Relaxed structures: NbS

Films of NbS with (10-10) faces were cut to different thicknesses. Each has the bulk's composition, and bare surfaces. The in-plane lattice was held at the bulk's, and all atoms relaxed.

NbS (P63/mmc), relaxed in r2SCAN+D3(BJ)-ATM:
{"group": "P6_3/mmc", "cell": {"a": 3.284, "c": 6.617}, "sites": [["Nb", "2a", 0, 0, 0], ["S", "2c", "1/3", "2/3", 0.25]]}

The (10-10) surface of NbS (P63/mmc), 8.5 Å film, relaxed in r2SCAN:
12
Lattice="3.2968 0 0 0 6.6316 0 0 0 20.5145" pbc="T T F"
S 0 1.658 6.403
Nb 1.648 0.099 7.598
Nb 1.648 3.217 7.598
S 0 4.974 8.216
S 1.648 1.658 9.368
Nb 0 0 10.257
Nb 0 3.316 10.257
S 1.648 4.974 11.146
S 0 1.658 12.298
Nb 1.648 3.415 12.917
Nb 1.648 6.533 12.917
S 0 4.974 14.112

The (10-10) surface of NbS (P63/mmc), 8.5 Å film, relaxed in PBEsol:
12
Lattice="3.2538 0 0 0 6.5986 0 0 0 20.5145" pbc="T T F"
S 0 1.65 6.436
Nb 1.627 0.09 7.61
Nb 1.627 3.209 7.61
S 0 4.949 8.255
S 1.627 1.65 9.368
Nb 0 0 10.257
Nb 0 3.299 10.257
S 1.627 4.949 11.147
S 0 1.65 12.26
Nb 1.627 3.39 12.905
Nb 1.627 6.508 12.905
S 0 4.949 14.079

The (10-10) surface of NbS (P63/mmc), 8.5 Å film, relaxed in r2SCAN+D3(BJ)-ATM:
12
Lattice="3.284 0 0 0 6.6172 0 0 0 20.5145" pbc="T T F"
S 0 1.654 6.406
Nb 1.642 0.097 7.602
Nb 1.642 3.212 7.602
S 0 4.963 8.226
S 1.642 1.654 9.369
Nb 0 0 10.257
Nb 0 3.309 10.257
S 1.642 4.963 11.145
S 0 1.654 12.289
Nb 1.642 3.405 12.912
Nb 1.642 6.521 12.912
S 0 4.963 14.108

The (10-10) surface of NbS (P63/mmc), 11.3 Å film, relaxed in r2SCAN:
16
Lattice="3.2968 0 0 0 6.6316 0 0 0 23.3324" pbc="T T F"
S 0 1.658 6.408
Nb 1.648 0.091 7.606
Nb 1.648 3.225 7.606
S 0 4.974 8.174
S 1.648 1.658 9.359
Nb 0 3.332 10.164
Nb 0 6.615 10.164
S 1.648 4.974 11.194
S 0 1.658 12.138
Nb 1.648 0.016 13.168
Nb 1.648 3.299 13.168
S 0 4.974 13.974
S 1.648 1.658 15.158
Nb 0 3.407 15.726
Nb 0 6.541 15.726
S 1.648 4.974 16.924

The (10-10) surface of NbS (P63/mmc), 11.3 Å film, relaxed in PBEsol:
16
Lattice="3.2538 0 0 0 6.5986 0 0 0 23.3324" pbc="T T F"
S 0 1.65 6.459
Nb 1.627 0.088 7.645
Nb 1.627 3.212 7.645
S 0 4.949 8.239
S 1.627 1.65 9.381
Nb 0 3.314 10.229
Nb 0 6.584 10.229
S 1.627 4.949 11.202
S 0 1.65 12.13
Nb 1.627 0.015 13.103
Nb 1.627 3.285 13.103
S 0 4.949 13.951
S 1.627 1.65 15.093
Nb 0 3.387 15.687
Nb 0 6.511 15.687
S 1.627 4.949 16.874

The (10-10) surface of NbS (P63/mmc), 11.3 Å film, relaxed in r2SCAN+D3(BJ)-ATM:
16
Lattice="3.284 0 0 0 6.6172 0 0 0 23.3324" pbc="T T F"
S 0 1.654 6.413
Nb 1.642 0.092 7.617
Nb 1.642 3.217 7.617
S 0 4.963 8.187
S 1.642 1.654 9.368
Nb 0 3.325 10.177
Nb 0 6.601 10.177
S 1.642 4.963 11.196
S 0 1.654 12.136
Nb 1.642 0.017 13.155
Nb 1.642 3.292 13.155
S 0 4.963 13.965
S 1.642 1.654 15.145
Nb 0 3.4 15.716
Nb 0 6.526 15.716
S 1.642 4.963 16.919

The (10-10) surface of NbS (P63/mmc), 14.1 Å film, relaxed in r2SCAN:
20
Lattice="3.2968 0 0 0 6.6316 0 0 0 26.1503" pbc="T T F"
S 0 1.658 6.377
Nb 1.648 0.103 7.589
Nb 1.648 3.213 7.589
S 0 4.974 8.155
S 1.648 1.658 9.348
Nb 0 3.326 10.189
Nb 0 6.621 10.189
S 1.648 4.974 11.162
S 0 1.658 12.122
Nb 1.648 0 13.075
Nb 1.648 3.316 13.075
S 0 4.974 14.028
S 1.648 1.658 14.988
Nb 0 0.01 15.961
Nb 0 3.305 15.961
S 1.648 4.974 16.803
S 0 1.658 17.995
Nb 1.648 3.419 18.561
Nb 1.648 6.528 18.561
S 0 4.974 19.774

The (10-10) surface of NbS (P63/mmc), 14.1 Å film, relaxed in PBEsol:
20
Lattice="3.2538 0 0 0 6.5986 0 0 0 26.1503" pbc="T T F"
S 0 1.65 6.439
Nb 1.627 0.099 7.639
Nb 1.627 3.2 7.639
S 0 4.949 8.233
S 1.627 1.65 9.388
Nb 0 3.311 10.253
Nb 0 6.587 10.253
S 1.627 4.949 11.191
S 0 1.65 12.136
Nb 1.627 0 13.075
Nb 1.627 3.299 13.075
S 0 4.949 14.015
S 1.627 1.65 14.959
Nb 0 0.012 15.897
Nb 0 3.287 15.897
S 1.627 4.949 16.763
S 0 1.65 17.917
Nb 1.627 3.399 18.511
Nb 1.627 6.499 18.511
S 0 4.949 19.711

The (10-10) surface of NbS (P63/mmc), 14.1 Å film, relaxed in r2SCAN+D3(BJ)-ATM:
20
Lattice="3.284 0 0 0 6.6172 0 0 0 26.1503" pbc="T T F"
S 0 1.654 6.39
Nb 1.642 0.101 7.605
Nb 1.642 3.207 7.605
S 0 4.963 8.176
S 1.642 1.654 9.36
Nb 0 3.319 10.205
Nb 0 6.607 10.205
S 1.642 4.963 11.17
S 0 1.654 12.126
Nb 1.642 0 13.075
Nb 1.642 3.309 13.075
S 0 4.963 14.024
S 1.642 1.654 14.98
Nb 0 0.011 15.945
Nb 0 3.298 15.945
S 1.642 4.963 16.79
S 0 1.654 17.974
Nb 1.642 3.41 18.546
Nb 1.642 6.516 18.546
S 0 4.963 19.76

The (10-10) surface of NbS (P63/mmc), 16.9 Å film, relaxed in r2SCAN:
24
Lattice="3.2968 0 0 0 6.6316 0 0 0 28.9682" pbc="T T F"
S 0 1.658 6.356
Nb 1.648 0.095 7.556
Nb 1.648 3.221 7.556
S 0 4.974 8.12
S 1.648 1.658 9.318
Nb 0 3.329 10.102
Nb 0 6.619 10.102
S 1.648 4.974 11.146
S 0 1.658 12.095
Nb 1.648 0.013 13.155
Nb 1.648 3.303 13.155
S 0 4.974 13.98
S 1.648 1.658 14.988
Nb 0 3.329 15.813
Nb 0 6.618 15.813
S 1.648 4.974 16.873
S 0 1.658 17.822
Nb 1.648 0.013 18.866
Nb 1.648 3.303 18.866
S 0 4.974 19.651
S 1.648 1.658 20.848
Nb 0 3.411 21.412
Nb 0 6.537 21.412
S 1.648 4.974 22.612

The (10-10) surface of NbS (P63/mmc), 16.9 Å film, relaxed in PBEsol:
24
Lattice="3.2538 0 0 0 6.5986 0 0 0 28.9682" pbc="T T F"
S 0 1.65 6.454
Nb 1.627 0.093 7.645
Nb 1.627 3.206 7.645
S 0 4.949 8.233
S 1.627 1.65 9.388
Nb 0 3.31 10.23
Nb 0 6.588 10.23
S 1.627 4.949 11.202
S 0 1.65 12.133
Nb 1.627 0.008 13.122
Nb 1.627 3.291 13.122
S 0 4.949 14.001
S 1.627 1.65 14.967
Nb 0 3.308 15.846
Nb 0 6.59 15.846
S 1.627 4.949 16.835
S 0 1.65 17.766
Nb 1.627 0.011 18.738
Nb 1.627 3.289 18.738
S 0 4.949 19.58
S 1.627 1.65 20.735
Nb 0 3.392 21.323
Nb 0 6.506 21.323
S 1.627 4.949 22.515

The (10-10) surface of NbS (P63/mmc), 16.9 Å film, relaxed in r2SCAN+D3(BJ)-ATM:
24
Lattice="3.284 0 0 0 6.6172 0 0 0 28.9682" pbc="T T F"
S 0 1.654 6.379
Nb 1.642 0.095 7.583
Nb 1.642 3.214 7.583
S 0 4.963 8.149
S 1.642 1.654 9.34
Nb 0 3.321 10.132
Nb 0 6.604 10.132
S 1.642 4.963 11.163
S 0 1.654 12.105
Nb 1.642 0.012 13.151
Nb 1.642 3.297 13.151
S 0 4.963 13.985
S 1.642 1.654 14.983
Nb 0 3.32 15.817
Nb 0 6.605 15.817
S 1.642 4.963 16.863
S 0 1.654 17.806
Nb 1.642 0.013 18.836
Nb 1.642 3.296 18.836
S 0 4.963 19.629
S 1.642 1.654 20.819
Nb 0 3.404 21.385
Nb 0 6.522 21.385
S 1.642 4.963 22.589
